Relaxed structures: Pb4SnSeTe4

In Pb4SnSeTe4, every Sn atom was replaced by Cd or Hg. Each began in the structure of Pb4SnSeTe4, and the atoms and the lattice relaxed within its symmetry.

Pb4SnSeTe4 (R3m), relaxed in revTPSS (VASP):
{"group": "R3m", "cell": {"a": 4.518, "c": 55.249}, "sites": [["Pb", "3a", 0, 0, 0.2003], ["Pb", "3a", 0, 0, 0.3953], ["Pb", "3a", 0, 0, 0.6029], ["Pb", "3a", 0, 0, 0.7978], ["Se", "3a", 0, 0, 0.6984], ["Sn", "3a", 0, 0, 0.0038], ["Te", "3a", 0, 0, 0.0966], ["Te", "3a", 0, 0, 0.3043], ["Te", "3a", 0, 0, 0.4991], ["Te", "3a", 0, 0, 0.9015]]}

Pb4SnSeTe4 (R3m), relaxed in rev-vdW-DF2 (CP2K):
{"group": "R3m", "cell": {"a": 4.595, "c": 56.364}, "sites": [["Pb", "3a", 0, 0, 0.2024], ["Pb", "3a", 0, 0, 0.3979], ["Pb", "3a", 0, 0, 0.6048], ["Pb", "3a", 0, 0, 0.8002], ["Se", "3a", 0, 0, 0.3007], ["Sn", "3a", 0, 0, 0.9969], ["Te", "3a", 0, 0, 0.0982], ["Te", "3a", 0, 0, 0.5004], ["Te", "3a", 0, 0, 0.6958], ["Te", "3a", 0, 0, 0.9027]]}

Pb4CdSeTe4 (R3m), relaxed in revTPSS (VASP):
{"group": "R3m", "cell": {"a": 4.481, "c": 54.598}, "sites": [["Cd", "3a", 0, 0, 0.0028], ["Pb", "3a", 0, 0, 0.201], ["Pb", "3a", 0, 0, 0.3933], ["Pb", "3a", 0, 0, 0.6046], ["Pb", "3a", 0, 0, 0.7971], ["Se", "3a", 0, 0, 0.696], ["Te", "3a", 0, 0, 0.0956], ["Te", "3a", 0, 0, 0.3071], ["Te", "3a", 0, 0, 0.4994], ["Te", "3a", 0, 0, 0.903]]}

Pb4CdSeTe4 (R3m), relaxed in rev-vdW-DF2 (CP2K):
{"group": "R3m", "cell": {"a": 4.551, "c": 55.596}, "sites": [["Cd", "3a", 0, 0, 0.9977], ["Pb", "3a", 0, 0, 0.2032], ["Pb", "3a", 0, 0, 0.3956], ["Pb", "3a", 0, 0, 0.607], ["Pb", "3a", 0, 0, 0.7992], ["Se", "3a", 0, 0, 0.3039], ["Te", "3a", 0, 0, 0.0967], ["Te", "3a", 0, 0, 0.5003], ["Te", "3a", 0, 0, 0.6924], ["Te", "3a", 0, 0, 0.904]]}

Pb4HgSeTe4 (R3m), unstable to distortion according to a learned potential, relaxed in revTPSS (VASP):
{"group": "R3m", "cell": {"a": 4.506, "c": 54.224}, "sites": [["Hg", "3a", 0, 0, 0.0017], ["Pb", "3a", 0, 0, 0.2008], ["Pb", "3a", 0, 0, 0.3927], ["Pb", "3a", 0, 0, 0.6044], ["Pb", "3a", 0, 0, 0.7966], ["Se", "3a", 0, 0, 0.6973], ["Te", "3a", 0, 0, 0.0961], ["Te", "3a", 0, 0, 0.307], ["Te", "3a", 0, 0, 0.4999], ["Te", "3a", 0, 0, 0.9035]]}

Pb4HgSeTe4 (R3m), unstable to distortion according to a learned potential, relaxed in rev-vdW-DF2 (CP2K):
{"group": "R3m", "cell": {"a": 4.575, "c": 55.449}, "sites": [["Hg", "3a", 0, 0, 0.9988], ["Pb", "3a", 0, 0, 0.2036], ["Pb", "3a", 0, 0, 0.396], ["Pb", "3a", 0, 0, 0.6075], ["Pb", "3a", 0, 0, 0.7996], ["Se", "3a", 0, 0, 0.3024], ["Te", "3a", 0, 0, 0.0963], ["Te", "3a", 0, 0, 0.4997], ["Te", "3a", 0, 0, 0.6927], ["Te", "3a", 0, 0, 0.9034]]}
